C4H9NO2Se (P-1)

This crystal was built from C4H9NO2S (P-1) by replacing S by Se.

How was it computed?
The geometry is from HSE06+D3 (VASP, 520 eV cutoff) under symmetry constraints. Single-point runs followed with G0W0@PBEsol (VASP).

Computing times, on virtual CPUs of a shared Intel Xeon server
Method | k-points | One run
HSE06+D3 (VASP) | 3×3×1 | not given
r2SCAN+D3(BJ) (our DFT code) | 5×4×2 | 2.7 min on 2 CPUs
r2SCAN+D3(BJ)-ATM (our DFT code) | 5×4×2 | 90 s on 1 CPU
r2SCANh (VASP) | 3×3×1 | not given
G0W0@PBEsol (VASP) | 3×2×1 | not given
evGW@r2SCAN (VASP) | 3×2×1 | not given
G0W0+BSE (VASP) | 4×4×2 | not given
One run is the wall time to compute the 34-atom cell from scratch, at fixed geometry with those k-points, plus any analysis of its bands, orbitals and charges, which differs between methods. Semilocal runs correct the energies, forces and stresses of HSE06+D3 (VASP) for a coarse k-mesh, and a single run's time leaves them out. The time of a method with +BSE in its name includes its semilocal bands and screening, but not the run whose gap it borrows.

The G0W0@PBEsol k-mesh misses a band edge, which was reached by a step of 0.10 eV along the r2SCAN+D3(BJ) bands. HSE06+D3 (VASP): In tests on layered crystals, this functional mostly had a layer's own lattice within 1%, but put the layers 2 to 3% too far apart. The HSE06+D3 k-mesh is coarse, which can put its gap about 0.1 eV off.

What does the calculation predict?
Band gap (eV): HSE06+D3 gives 5.13, G0W0@PBEsol gives 6.61
Volume per atom (Å³): HSE06+D3 gives 9.02

In HSE06+D3 the gap is indirect. evGW@r2SCAN tends to overestimate gaps. The self-consistent evGW@r2SCAN in the program VASP gives a band gap of 7.64 eV. The machine-learned potential SevenNet-0+D3(BJ) has no result, as it relaxes the parent to another structure. Excitons were added by the Bethe-Salpeter equation (G0W0+BSE, in VASP), on r2SCAN bands moved rigidly to the gap of G0W0@PBEsol. In tests, such excitons' binding energies lay 10 to 90% above those of published calculations. The ions are held still. In a polar crystal their screening weakens the real binding, at times severalfold if it is well under 1 eV. The equation's k-mesh and limited bands can put its refractive index 5% off, or 10% near the absorption edge. Too narrow a borrowed gap puts the excitons too low by as much, and an index too high. In G0W0+BSE, the lowest direct exciton's binding energy is 2.31 eV, the lowest bright exciton's energy is 5.60 eV and the mean refractive index at 589 nm is 1.70. The binding energy counts from the smallest direct gap, and that exciton is dark or weak.

Where are the atoms?
data_C4H9NO2Se
_symmetry_space_group_name_H-M 'P-1'
_symmetry_Int_Tables_number 2
_cell_length_a 5.198
_cell_length_b 5.463
_cell_length_c 11.613
_cell_angle_alpha 102.36
_cell_angle_beta 91.23
_cell_angle_gamma 107.05
loop_
_atom_site_label
_atom_site_fract_x
_atom_site_fract_y
_atom_site_fract_z
H1 0.3088 0.0152 0.2362
H2 0.283 0.28 0.5059
H3 0.3316 0.1123 0.6049
H4 0.4692 0.572 0.3854
H5 0.7262 0.6883 0.0533
H6 0.2296 0.0835 0.8104
H7 0.8659 0.3809 0.1587
H8 0.5516 0.4247 0.1905
H9 0.054 0.7523 0.3543
C1 0.1686 0.2484 0.8583
C2 0.1099 0.645 0.6281
C3 0.7697 0.5245 0.2026
C4 0.1401 0.4021 0.6654
N1 0.3362 0.3003 0.5946
O1 0.6777 0.1932 0.3916
O2 0.1232 0.3312 0.3759
Se1 0.209 0.8832 0.1127